Relaxed structures: Pd3Bi2S2

In Pd3Bi2S2, one Bi atom in 8 was replaced by Sn, Sb or W. All runs used one cell of 28 atoms, in which the atoms and the lattice relaxed.

Pd3Bi2S2 (I213), relaxed in HSE06:
{"group": "I2_13", "cell": {"a": 8.358}, "sites": [["Bi", "8a", 0.0039, 0.0039, 0.0039], ["Pd", "12b", 0, 0.25, 0.2792], ["S", "8a", 0.2232, 0.2768, 0.7232]]}

Sn substituting for Bi in Pd3Bi2S2 (I213), 1 in 8, relaxed in r2SCAN:
{"group": "R3", "cell": {"a": 11.816, "c": 14.544}, "sites": [["Bi", "3a", 0, 0, 0.2553], ["Bi", "9b", 0.1625, 0.8268, 0.0818], ["Bi", "9b", 0.1646, 0.8294, 0.5829], ["Pd", "9b", 0.0104, 0.7761, 0.7406], ["Pd", "9b", 0.0109, 0.7707, 0.2398], ["Pd", "9b", 0.0735, 0.1771, 0.4269], ["Pd", "9b", 0.0744, 0.1777, 0.9264], ["S", "3a", 0, 0, 0.0258], ["S", "3a", 0, 0, 0.5278], ["S", "9b", 0.1483, 0.3521, 0.824], ["S", "9b", 0.149, 0.3528, 0.3246], ["Sn", "3a", 0, 0, 0.7504]]}

Sn substituting for Bi in Pd3Bi2S2 (I213), 1 in 8, relaxed in PBEsol:
{"group": "R3", "cell": {"a": 11.675, "c": 14.38}, "sites": [["Bi", "3a", 0, 0, 0.2528], ["Bi", "9b", 0.0002, 0.5009, 0.2501], ["Bi", "9b", 0.1628, 0.8283, 0.082], ["Pd", "9b", 0.0096, 0.7738, 0.7418], ["Pd", "9b", 0.0098, 0.7684, 0.2409], ["Pd", "9b", 0.0742, 0.1756, 0.4252], ["Pd", "9b", 0.0753, 0.1759, 0.9248], ["S", "3a", 0, 0, 0.0276], ["S", "3a", 0, 0, 0.529], ["S", "9b", 0.1471, 0.3533, 0.8236], ["S", "9b", 0.1484, 0.3541, 0.3241], ["Sn", "3a", 0, 0, 0.7534]]}

Sn substituting for Bi in Pd3Bi2S2 (I213), 1 in 8, relaxed in HSE06:
{"group": "R3", "cell": {"a": 11.771, "c": 14.498}, "sites": [["Bi", "3a", 0, 0, 0.2552], ["Bi", "9b", 0.1633, 0.8289, 0.0825], ["Bi", "9b", 0.1646, 0.8292, 0.5829], ["Pd", "9b", 0.0099, 0.7737, 0.741], ["Pd", "9b", 0.01, 0.7697, 0.2404], ["Pd", "9b", 0.0739, 0.1766, 0.4267], ["Pd", "9b", 0.0746, 0.1772, 0.9261], ["S", "3a", 0, 0, 0.0255], ["S", "3a", 0, 0, 0.5275], ["S", "9b", 0.1483, 0.3517, 0.8242], ["S", "9b", 0.1491, 0.3521, 0.3247], ["Sn", "3a", 0, 0, 0.7467]]}

Sb substituting for Bi in Pd3Bi2S2 (I213), 1 in 8, relaxed in r2SCAN:
{"group": "R3", "cell": {"a": 11.785, "c": 14.653}, "sites": [["Bi", "3a", 0, 0, 0.2522], ["Bi", "9b", 0.0059, 0.4991, 0.2515], ["Bi", "9b", 0.1571, 0.8192, 0.079], ["Pd", "9b", 0.0085, 0.7785, 0.7393], ["Pd", "9b", 0.0126, 0.7696, 0.239], ["Pd", "9b", 0.0714, 0.1743, 0.9278], ["Pd", "9b", 0.0722, 0.1788, 0.4242], ["S", "3a", 0, 0, 0.0305], ["S", "3a", 0, 0, 0.523], ["S", "9b", 0.1479, 0.3544, 0.3225], ["S", "9b", 0.1489, 0.3492, 0.8249], ["Sb", "3a", 0, 0, 0.77]]}

Sb substituting for Bi in Pd3Bi2S2 (I213), 1 in 8, relaxed in PBEsol:
{"group": "R3", "cell": {"a": 11.656, "c": 14.453}, "sites": [["Bi", "3a", 0, 0, 0.252], ["Bi", "9b", 0.0034, 0.5009, 0.2504], ["Bi", "9b", 0.1606, 0.8251, 0.0807], ["Pd", "9b", 0.0083, 0.7762, 0.7408], ["Pd", "9b", 0.0097, 0.7672, 0.2401], ["Pd", "9b", 0.0734, 0.1738, 0.9259], ["Pd", "9b", 0.0735, 0.1762, 0.4241], ["S", "3a", 0, 0, 0.0309], ["S", "3a", 0, 0, 0.5271], ["S", "9b", 0.1465, 0.3511, 0.8237], ["S", "9b", 0.1475, 0.3536, 0.3227], ["Sb", "3a", 0, 0, 0.7651]]}

Sb substituting for Bi in Pd3Bi2S2 (I213), 1 in 8, relaxed in HSE06:
{"group": "R3", "cell": {"a": 11.738, "c": 14.598}, "sites": [["Bi", "3a", 0, 0, 0.2518], ["Bi", "9b", 0.0058, 0.4989, 0.2514], ["Bi", "9b", 0.1576, 0.8204, 0.0794], ["Pd", "9b", 0.0078, 0.7771, 0.74], ["Pd", "9b", 0.0118, 0.7684, 0.2394], ["Pd", "9b", 0.0723, 0.1777, 0.4239], ["Pd", "9b", 0.0726, 0.1741, 0.9271], ["S", "3a", 0, 0, 0.0298], ["S", "3a", 0, 0, 0.5233], ["S", "9b", 0.148, 0.3537, 0.3227], ["S", "9b", 0.1488, 0.3491, 0.8247], ["Sb", "3a", 0, 0, 0.7691]]}

W substituting for Bi in Pd3Bi2S2 (I213), 1 in 8, relaxed in r2SCAN:
{"group": "R3", "cell": {"a": 11.6, "c": 14.833}, "sites": [["Bi", "3a", 0, 0, 0.2781], ["Bi", "9b", 0.1481, 0.3385, 0.0893], ["Bi", "9b", 0.1662, 0.8155, 0.5792], ["Pd", "9b", 0.0335, 0.7876, 0.7449], ["Pd", "9b", 0.0426, 0.7739, 0.2442], ["Pd", "9b", 0.0864, 0.1929, 0.9349], ["Pd", "9b", 0.0958, 0.8936, 0.4212], ["S", "3a", 0, 0, 0.0224], ["S", "3a", 0, 0, 0.5053], ["S", "9b", 0.1677, 0.3763, 0.8391], ["S", "9b", 0.1906, 0.4295, 0.3266], ["W", "3a", 0, 0, 0.6557]]}

W substituting for Bi in Pd3Bi2S2 (I213), 1 in 8, relaxed in PBEsol:
{"group": "R3", "cell": {"a": 11.451, "c": 14.597}, "sites": [["Bi", "3a", 0, 0, 0.2705], ["Bi", "9b", 0.162, 0.3391, 0.0862], ["Bi", "9b", 0.1704, 0.8269, 0.5811], ["Pd", "9b", 0.0319, 0.7661, 0.2459], ["Pd", "9b", 0.0339, 0.7867, 0.7479], ["Pd", "9b", 0.0842, 0.1832, 0.9339], ["Pd", "9b", 0.1012, 0.2073, 0.4174], ["S", "3a", 0, 0, 0.0313], ["S", "3a", 0, 0, 0.5039], ["S", "9b", 0.1574, 0.3718, 0.8406], ["S", "9b", 0.1896, 0.4241, 0.3252], ["W", "3a", 0, 0, 0.6595]]}

W substituting for Bi in Pd3Bi2S2 (I213), 1 in 8, relaxed in HSE06:
{"group": "R3", "cell": {"a": 11.522, "c": 14.851}, "sites": [["Bi", "3a", 0, 0, 0.2763], ["Bi", "9b", 0.151, 0.3357, 0.089], ["Bi", "9b", 0.1669, 0.8193, 0.5795], ["Pd", "9b", 0.0337, 0.7846, 0.7453], ["Pd", "9b", 0.0387, 0.7711, 0.2445], ["Pd", "9b", 0.0854, 0.1901, 0.9348], ["Pd", "9b", 0.0979, 0.8977, 0.4211], ["S", "3a", 0, 0, 0.0242], ["S", "3a", 0, 0, 0.5041], ["S", "9b", 0.1648, 0.3746, 0.8403], ["S", "9b", 0.1922, 0.4271, 0.3257], ["W", "3a", 0, 0, 0.6544]]}
